Tetragonal Sr2InO3F from first principles

Sr2InO3F was derived from Ba2InO3F (P4/nmm) by replacing Ba by Sr.

Method
Structure relaxed by HSE06 in our DFT code. Also run on that structure: r2SCAN+rVV10 (VASP). Relaxed separately: r2SCAN (our DFT code) and the machine-learned potential SevenNet-0.

Computing times, on virtual CPUs of a shared AMD EPYC server
Method | k-points | One run
HSE06 (our DFT code) | 6×6×2 | 73 s on 2 CPUs
r2SCAN (our DFT code) | 6×6×2 | 45 s on 1 CPU
r2SCAN+rVV10 (VASP) | 6×6×2 | not given
HISS (our DFT code) | 5×5×2 | 50 s on 2 CPUs
SevenNet-0 | n/a | under 1 s on 1 CPU
One run is the wall time to compute the 14-atom cell from scratch, at fixed geometry with those k-points, plus any analysis of its bands, orbitals and charges, which differs between methods. Semilocal runs correct the energies, forces and stresses of HISS (our DFT code) for a coarse k-mesh, and a single run's time leaves them out.

A machine-learned potential finds that this structure, once disturbed, distorts and gains at least 7 meV per atom.

Structure
{"space_group": "P4/nmm (No. 129, origin choice 1)", "abc_angstrom": [4.1, 4.1, 13.116], "angles": [90, 90, 90], "sites": [["O", "2c", 0, 0.5, 0.0771], ["O", "4f", 0, 0, 0.2639], ["F", "2c", 0, 0.5, 0.4361], ["In", "2c", 0, 0.5, 0.2363], ["Sr", "2c", 0.5, 0, 0.1016], ["Sr", "2c", 0.5, 0, 0.3784]]}

In has 5 O at 2.08 to 2.09 Å.

Stability
At 0 K, HSE06 finds it unstable, with imaginary vibration at the zone centre (down to 55i cm⁻¹).

Properties
Band gap (eV): HSE06 gives 3.56, r2SCAN gives 2.73, r2SCAN+rVV10 gives 2.67
Formation energy (eV/atom): HSE06 gives −2.598, r2SCAN gives −2.806, SevenNet-0 gives −2.557
Volume per atom (Å³): HSE06 gives 15.75, r2SCAN gives 15.75, SevenNet-0 gives 16.28
Harmonic-mean electron mass (m_e): r2SCAN gives 0.366
Harmonic-mean hole mass (m_e): r2SCAN gives 0.84
Highest TO phonon at Γ (cm⁻¹): HSE06 gives 650, r2SCAN gives 657, SevenNet-0 gives 608

In HSE06 the gap is indirect.